Relaxed structures: GeSi3

In GeSi3, every Ge atom was replaced by C or Sn. Each began in the structure of GeSi3, and the atoms and the lattice relaxed within its symmetry.

GeSi3 (P21/m), relaxed in PBEsol (our DFT code):
{"group": "P2_1/m", "cell": {"a": 6.385, "b": 3.863, "c": 6.69, "beta": 90.02}, "sites": [["Ge", "2e", 0.4337, 0.25, 0.9118], ["Si", "2e", 0.0573, 0.25, 0.9152], ["Si", "2e", 0.064, 0.75, 0.4182], ["Si", "2e", 0.4354, 0.75, 0.4213]]}

GeSi3 (P21/m), relaxed in r2SCAN (our DFT code):
{"group": "P2_1/m", "cell": {"a": 6.399, "b": 3.868, "c": 6.701, "beta": 90.02}, "sites": [["Ge", "2e", 0.4338, 0.25, 0.9121], ["Si", "2e", 0.0578, 0.25, 0.9154], ["Si", "2e", 0.064, 0.75, 0.418], ["Si", "2e", 0.4355, 0.75, 0.4209]]}

GeSi3 (P21/m), relaxed in optB88-vdW (SIESTA):
{"group": "P2_1/m", "cell": {"a": 6.491, "b": 3.924, "c": 6.798, "beta": 90.01}, "sites": [["Ge", "2e", 0.4333, 0.25, 0.9112], ["Si", "2e", 0.0566, 0.25, 0.9151], ["Si", "2e", 0.0641, 0.75, 0.4183], ["Si", "2e", 0.4351, 0.75, 0.4219]]}

CSi3 (P21/m), unstable to distortion according to a learned potential, relaxed in PBEsol (our DFT code):
{"group": "P2_1/m", "cell": {"a": 5.773, "b": 3.521, "c": 5.919, "beta": 90.84}, "sites": [["C", "2e", 0.4522, 0.75, 0.0563], ["Si", "2e", 0.056, 0.25, 0.6077], ["Si", "2e", 0.1197, 0.75, 0.0514], ["Si", "2e", 0.4543, 0.25, 0.6266]]}

SnSi3 (P21/m), relaxed in PBEsol (our DFT code):
{"group": "P2_1/m", "cell": {"a": 6.643, "b": 3.901, "c": 7.076, "beta": 90.27}, "sites": [["Si", "2e", 0.0354, 0.25, 0.9086], ["Si", "2e", 0.0663, 0.75, 0.4211], ["Si", "2e", 0.4267, 0.75, 0.4369], ["Sn", "2e", 0.4196, 0.25, 0.8884]]}

SnSi3 (P21/m), relaxed in optB88-vdW (SIESTA):
{"group": "P2_1/m", "cell": {"a": 6.761, "b": 3.989, "c": 7.178, "beta": 90.23}, "sites": [["Si", "2e", 0.0369, 0.25, 0.9094], ["Si", "2e", 0.067, 0.75, 0.4214], ["Si", "2e", 0.428, 0.75, 0.4365], ["Sn", "2e", 0.4206, 0.25, 0.8903]]}

SnSi3 (P21/m), held on the lattice of GeSi3, relaxed in PBEsol (our DFT code):
{"group": "P2_1/m", "cell": {"a": 6.381, "b": 3.867, "c": 6.686, "beta": 90.02}, "sites": [["Si", "2e", 0.0299, 0.25, 0.9098], ["Si", "2e", 0.0652, 0.75, 0.4252], ["Si", "2e", 0.4245, 0.75, 0.4451], ["Sn", "2e", 0.4179, 0.25, 0.8891]]}

SnSi3 (P21/m), held on the lattice of GeSi3, relaxed in r2SCAN (our DFT code):
{"group": "P2_1/m", "cell": {"a": 6.397, "b": 3.872, "c": 6.698, "beta": 90.02}, "sites": [["Si", "2e", 0.0334, 0.25, 0.9105], ["Si", "2e", 0.0663, 0.75, 0.4242], ["Si", "2e", 0.4265, 0.75, 0.442], ["Sn", "2e", 0.4194, 0.25, 0.8914]]}
